Tetragonal Mo5NbRh2 from first principles

Mo5NbRh2 was derived from Ta5NbRh2 (P-4m2) by replacing Ta by Mo.

Method
r2SCAN: meta-GGA DFT (our DFT code), gave the structure
HSE06: hybrid DFT (our DFT code), at the r2SCAN geometry
PBEsol: plane-wave DFT (our DFT code), relaxed for itself
HSE12+SOC: hybrid DFT (our DFT code), at the r2SCAN geometry

Computing times, on virtual CPUs of a shared AMD EPYC server
Method | k-points | One run
r2SCAN (our DFT code) | 7×7×8 | 57 s on 1 CPU
r2SCAN (VASP) | 7×7×8 | not given
PBEsol (our DFT code) | 7×7×8 | 38 s on 1 CPU
r2SCAN+SOC (our DFT code) | 7×7×8 | 50 s on 2 CPUs
r2SCAN-L (VASP) | 7×7×8 | not given
HSE06 (our DFT code) | 6×6×7 | 67 s on 6 CPUs
HSE12+SOC (our DFT code) | 6×6×7 | 3.8 min on 16 CPUs
PBEsol+DMFT (w2dynamics) | 8×8×8 | not given
One run is the wall time to compute the 8-atom cell from scratch, at fixed geometry with those k-points, plus any analysis of its bands, orbitals and charges, which differs between methods. DMFT's k-points and times are for primitive cells, which can have fewer atoms, and one run covers its bands and all the iterations of its loop.

HSE06 tends to make a metal's bands too wide and its moments too large, so a GGA is often nearer to measurement. HSE12+SOC tends to make a metal's bands too wide and its moments too large, so a GGA is often nearer to measurement. HSE12 is a refit of the screened hybrid HSE06, with more exact exchange. The density of states is a broadened average over interpolated bands, and can be 20% or more from the value at the Fermi level itself.

Structure
Tetragonal, P-4m2 (No. 115), with a = 4.978 Å, c = 5.008 Å
Nb 1d (0, 0, 1/2)
Rh 2g (0, 1/2, 0.264)
Mo 1a (0, 0, 0), 4k (1/2, 0.249, 0.239)

Properties
Property | Method and value
Formation energy (eV/atom) | r2SCAN gives −0.048, PBEsol gives −0.059
Volume per atom (Å³) | r2SCAN gives 15.51, PBEsol gives 15.23
Bulk modulus (GPa) | PBEsol gives 270
Density of states at E_F (states/eV per atom) | r2SCAN gives 1.16, HSE06 gives 0.94, PBEsol gives 1.27, HSE12+SOC gives 0.82
Shear modulus (GPa) | PBEsol gives 103
Debye temperature from elasticity (K) | PBEsol gives 421
Highest phonon at Γ (cm⁻¹) | PBEsol gives 313

It has no band gap in r2SCAN, and the states at the Fermi level are mainly Mo d and Rh d. It has none in HSE06 or HSE12+SOC either. Dynamical mean-field theory (PBEsol+DMFT in w2dynamics; U = 3.2 eV and J = 0.53 eV on Mo d; U = 3 eV and J = 0.48 eV on Nb d; U = 4.5 eV and J = 0.67 eV on Rh d) describes the paramagnet at 600 K. Such results depend on U and J. The paramagnet is a Fermi liquid. It has a mass enhancement of 1.2 and no large unscreened d moment.

Stability
At 0 K, PBEsol finds an imaginary vibration in a supercell of 64 atoms, which may only come from too few k-points.